Crystal record: Sr3CaIr2Au2In8 (Cm)

Sr3CaIr2Au2In8 was derived from Sr2IrAuIn4 (Amm2) by replacing 25% of the Sr by Ca in an ordered pattern.

Method
Structure relaxed by r2SCAN in our DFT code. Relaxed separately: the hybrid HSE06 (our DFT code), PBEsol (our DFT code) and the machine-learned potential PET-OMat-S.

Computing times, on virtual CPUs of a shared AMD EPYC server
Method | k-points | One run
r2SCAN (our DFT code) | 6×6×6 | 4.1 min on 4 CPUs
r2SCAN (VASP) | 6×6×6 | not given
PBEsol (our DFT code) | 6×6×6 | 2.7 min on 2 CPUs
r2SCAN+SOC (our DFT code) | 6×6×6 | 3.5 min on 8 CPUs
HISS (our DFT code) | 6×6×6 | 2.5 min on 16 CPUs
HSE06 (our DFT code) | 6×6×6 | 3 min on 16 CPUs
PET-OMat-S | n/a | under 1 s on 1 CPU
One run is the wall time to compute the 16-atom cell from scratch, at fixed geometry with those k-points, plus any analysis of its bands, orbitals and charges, which differs between methods.

HSE06 tends to make a metal's bands too wide and its moments too large, so a GGA is often nearer to measurement. The density of states is a broadened average over interpolated bands, and can be 20% or more from the value at the Fermi level itself.

Structure
data_Sr3CaIr2Au2In8
_symmetry_space_group_name_H-M 'Cm'
_symmetry_Int_Tables_number 8
_cell_length_a 9.004
_cell_length_b 15.849
_cell_length_c 5.938
_cell_angle_alpha 90
_cell_angle_beta 112.39
_cell_angle_gamma 90
loop_
_atom_site_label
_atom_site_fract_x
_atom_site_fract_y
_atom_site_fract_z
Ca1 0.0015 0 0.9991
Sr1 0.4984 0 0.001
Sr2 0.4375 0.2508 0.7485
In1 0.1461 0.4064 0.5807
In2 0.1421 0.0945 0.571
In3 0.2966 0.3544 0.1737
In4 0.2899 0.1472 0.1735
Ir1 0.8636 0 0.45
Ir2 0.3576 0 0.4365
Au1 0.0792 0.2523 0.3169

Properties
Method | Formation energy (eV/atom) | Volume per atom (Å³) | Bulk modulus (GPa) | Density of states within 0.4 eV of E_F (states/eV per atom)
r2SCAN | −0.587 | 24.48 | n/a | 0.44
HSE06 | −0.538 | 24.59 | n/a | 0.38
PBEsol | −0.498 | 23.75 | n/a | 0.47
PET-OMat-S | −0.487 | 25.10 | 53 | n/a

It has no band gap in r2SCAN. It has none in HISS or HSE06 either.

Stability
At 0 K, PET-OMat-S finds no imaginary vibration in a supercell of 64 atoms.